Crystal record: SnVS4 (P-6m2)

SnVS4 was derived from MoVS4 (P-6m2; itself made from MoS2 by substitution) by replacing Mo by Sn.

How was it computed?
The geometry is from PBE+D3(BJ) (VASP, 500 eV cutoff) under symmetry constraints.

Computing times, on virtual CPUs of a shared server
Method | k-points | One run
PBE+D3(BJ) (VASP) | 13×13×3 | 2.5 min on 2 CPUs
One run is the wall time to compute the 6-atom cell from scratch, at fixed geometry with those k-points, plus any analysis of its bands, orbitals and charges, which differs between methods.

The density of states is a broadened average over interpolated bands, and can be 20% or more from the value at the Fermi level itself. The formation energy's elemental references include the S8 molecule. The spins were started parallel, and another order may lie lower.

What does the calculation predict?
Property | PBE+D3(BJ)
Formation energy (eV/atom) | −0.515
Spin moment per atom (μB) | 0.11
Volume per atom (Å³) | 18.90
Density of states at E_F (states/eV per atom) | 0.47

It has no band gap in PBE+D3(BJ), and the states at the Fermi level are mainly V d and S p.

Where are the atoms?
The crystal is hexagonal (P-6m2). Its primitive cell in POSCAR format:
SnVS4
1.0
-1.6951 2.936 0
-1.6951 -2.936 0
0 0 11.3921
S V Sn
4 1 1
Direct
0.6667 0.3333 0.3766
0.3333 0.6667 0.1446
0.6667 0.3333 0.6234
0.3333 0.6667 0.8554
0.3333 0.6667 0.5
0.6667 0.3333 0